YZr2Ni3Al3 (Ima2)

YZr2Ni3Al3 was derived from YZr2Ni3Al3 (Amm2; itself made from ZrNiAl by substitution) by rearranging the Y and Zr atoms into a pattern of space group Ima2.

How was it computed?
VASP relaxed the cell in PBE, with PBE PAW potentials (Al, Ni, Y_sv, Zr_sv), a 450 eV cutoff, Gaussian smearing of 0.1 eV. That geometry also served for r2SCAN (GPAW). A copy was also relaxed with the machine-learned potential PET-OMat-S.

Computing times, on virtual CPUs of a shared server
Method | k-points | One run
PBE (VASP) | 5×5×5 | not given
r2SCAN (GPAW) | 5×5×5 | 44 min on 8 CPUs
PET-OMat-S | n/a | under 1 s on 1 CPU
One run is the wall time to compute the 18-atom cell from scratch, at fixed geometry with those k-points, plus any analysis of its bands, orbitals and charges, which differs between methods.

The density of states is a broadened average over interpolated bands, and can be 20% or more from the value at the Fermi level itself. The properties listed below are for a state with no moment on Ni. The k-mesh alone can make changes of about 3% in the density of states, so its trend here is hardly resolved.

What does the calculation predict?
Property | Method and value
Formation energy (eV/atom) | PBE gives −0.645, PET-OMat-S gives −0.640
Volume per atom (Å³) | PBE gives 16.77, PET-OMat-S gives 16.70
Bulk modulus (GPa) | PET-OMat-S gives 114
Density of states within 0.4 eV of E_F (states/eV per atom) | PBE gives 0.59, r2SCAN gives 0.53

It has no band gap in PBE, and the states at the Fermi level are mainly Ni d and Zr d.

What is known of its stability?
At 0 K, PET-OMat-S finds no imaginary vibration in a supercell of 36 atoms.

Where are the atoms?
data_YZr2Ni3Al3
_symmetry_space_group_name_H-M 'Ima2'
_symmetry_Int_Tables_number 46
_cell_length_a 7.124
_cell_length_b 12.125
_cell_length_c 6.988
_cell_angle_alpha 90
_cell_angle_beta 90
_cell_angle_gamma 90
loop_
_atom_site_label
_atom_site_fract_x
_atom_site_fract_y
_atom_site_fract_z
Al1 0 0 0.2464
Al2 0.0199 0.6212 0.3724
Ni1 0.25 0.4896 0.4939
Ni2 0.03 0.6618 0.0014
Zr1 0.25 0.4904 0.0857
Y1 0.25 0.2119 0.2074
Zr2 0.75 0.2008 0.2041